Relaxed structures: HoFe3B2

In HoFe3B2, a fraction x of the B atoms was replaced by C. Every composition used one cell of 12 atoms with 4 of these sites, and the atoms and the lattice relaxed.

HoFe3B2 (P6/mmm), spin-polarized, relaxed in r2SCAN (VASP) (doubtful):
{"group": "P6/mmm", "cell": {"a": 5.043, "c": 3.095}, "sites": [["B", "2c", "1/3", "2/3", 0], ["Fe", "3g", 0, 0.5, 0.5], ["Ho", "1a", 0, 0, 0]]}

HoFe3BC (P63/mmc), spin-polarized, relaxed in r2SCAN (VASP):
{"group": "P6_3/mmc", "cell": {"a": 5.001, "c": 5.949}, "sites": [["B", "2c", "1/3", "2/3", 0.25], ["C", "2d", "1/3", "2/3", 0.75], ["Fe", "6g", 0, 0.5, 0], ["Ho", "2b", 0, 0, 0.25]]}

Ho2Fe6BC3 (P-6m2), spin-polarized, relaxed in r2SCAN (VASP) (doubtful):
{"group": "P-6m2", "cell": {"a": 4.98, "c": 5.872}, "sites": [["B", "1f", "2/3", "1/3", 0.5], ["C", "1c", "1/3", "2/3", 0], ["C", "1d", "1/3", "2/3", 0.5], ["C", "1e", "2/3", "1/3", 0], ["Fe", "6n", 0.0026, 0.5013, 0.2431], ["Ho", "1a", 0, 0, 0], ["Ho", "1b", 0, 0, 0.5]]}

HoFe3C2 (P6/mmm), spin-polarized, relaxed in PBEsol (our DFT code):
{"group": "P6/mmm", "cell": {"a": 4.952, "c": 2.794}, "sites": [["C", "2c", "1/3", "2/3", 0], ["Fe", "3g", 0, 0.5, 0.5], ["Ho", "1a", 0, 0, 0]]}

HoFe3C2 (P6/mmm), spin-polarized, relaxed in r2SCAN (VASP) (doubtful):
{"group": "P6/mmm", "cell": {"a": 4.967, "c": 2.893}, "sites": [["C", "2c", "1/3", "2/3", 0], ["Fe", "3g", 0, 0.5, 0.5], ["Ho", "1a", 0, 0, 0]]}
